Crystal record: Pt2PdGe4 (R-3m)

The starting structure is a calculated one from the Alexandria database (agm002278595).

We optimised the atoms and lattice with plane-wave r2SCAN in our DFT code, keeping the symmetry. For comparison we relaxed it with PBEsol (our DFT code) and the machine-learned potential PET-MAD-S 1.6.

Computing times, on virtual CPUs of a shared AMD EPYC server
Method | k-points | One run
r2SCAN (our DFT code) | 11×11×11 | 2.1 min on 1 CPU
r2SCAN (VASP) | 11×11×11 | not given
PBEsol (our DFT code) | 11×11×11 | 64 s on 1 CPU
MS-PBEl (VASP) | 11×11×11 | not given
r2SCAN+SOC (our DFT code) | 11×11×11 | 92 s on 4 CPUs
HSE06 (our DFT code) | 10×10×10 | 49 s on 16 CPUs
PET-MAD-S 1.6 | n/a | under 1 s on 1 CPU
One run is the wall time to compute the 7-atom cell from scratch, at fixed geometry with those k-points, plus any analysis of its bands, orbitals and charges, which differs between methods.

The density of states is a broadened average over interpolated bands, and can be 20% or more from the value at the Fermi level itself.

The crystal is trigonal (R-3m). Its primitive cell in JSON:
{"lattice_angstrom": [[-3.9873, 0.0, 0.0], [1.9936, -3.4531, 0.0], [1.9936, 1.151, 8.9415]], "species": ["Ge", "Ge", "Ge", "Ge", "Pd", "Pt", "Pt"], "fractional": [[0.3955, 0.1977, 0.5932], [0.6045, 0.8023, 0.4068], [0.7649, 0.3824, 0.1473], [0.2351, 0.6176, 0.8527], [0.0, 0.0, 0.0], [0.2011, 0.1005, 0.3016], [0.7989, 0.8995, 0.6984]]}

Property | Method and value
Formation energy (eV/atom) | r2SCAN gives −0.336, PBEsol gives −0.394, PET-MAD-S 1.6 gives −0.352
Volume per atom (Å³) | r2SCAN gives 17.59, PBEsol gives 17.39, PET-MAD-S 1.6 gives 17.58
Bulk modulus (GPa) | PBEsol gives 141, PET-MAD-S 1.6 gives 121
Density of states at E_F (states/eV per atom) | r2SCAN gives 0.33, PBEsol gives 0.34
Shear modulus (GPa) | PBEsol gives 32, PET-MAD-S 1.6 gives 33

It has no band gap in r2SCAN. It has none in HSE06 either.

At 0 K, PBEsol finds no imaginary vibration at the zone centre.